Computed properties of SrSnOSe2 (P212121)

SrSnOSe2 was built from SrGeOSe2 (P212121) by replacing Ge by Sn.

We optimised the atoms and lattice with plane-wave r2SCAN in our DFT code, keeping the symmetry. We then ran the hybrid HSE06 (our DFT code) on the result. For comparison we relaxed it with PBEsol (our DFT code) and the machine-learned potential MACE-MPA-0.

Computing times, on virtual CPUs of a shared Intel Xeon server
Method | k-points | One run
r2SCAN (our DFT code) | 6×4×3 | 8.8 min on 8 CPUs
r2SCAN (VASP) | 6×4×3 | not given
PBEsol (our DFT code) | 6×4×3 | 1.9 min on 8 CPUs
CAM-B3LYP (our DFT code) | 4×2×1 | 10 min on 2 CPUs
HSE06 (our DFT code) | 6×4×3 | 6.6 min on 12 CPUs
MACE-MPA-0 | n/a | 1.8 s on 1 CPU
One run is the wall time to compute the 20-atom cell from scratch, at fixed geometry with those k-points, plus any analysis of its bands, orbitals and charges, which differs between methods.

The crystal is orthorhombic, P212121 (No. 19), with a = 4.728 Å, b = 8.624 Å, c = 13.398 Å. Its sites are O 4a (0.027, 0.830, 0.0429); Sn 4a (0.276, 0.650, 0.0759); Se 4a (0.071, 0.249, 0.7403), 4a (0.060, 0.399, 0.0295); Sr 4a (0.077, 0.070, 0.1394). Sn has 2 O at 1.99 to 2.00 and 2 Se at 2.47 to 2.48 Å.

Property | r2SCAN | HSE06 | PBEsol | MACE-MPA-0
Band gap (eV) | 2.07 | 2.58 | 1.35 | n/a
Formation energy (eV/atom) | −1.580 | n/a | −1.391 | −1.446
Volume per atom (Å³) | 27.31 | n/a | 25.89 | 27.33
Harmonic-mean electron mass (m_e) | 0.305 | 0.284 | 0.243 | n/a
Harmonic-mean hole mass (m_e) | 0.76 | 0.75 | 0.56 | n/a

In r2SCAN the gap is direct; the valence edge is mainly Se p. CAM-B3LYP typically makes a semiconductor's gap 2.5 eV too wide. The hybrid CAM-B3LYP in our DFT code disagrees on the band gap, giving 5.25 eV.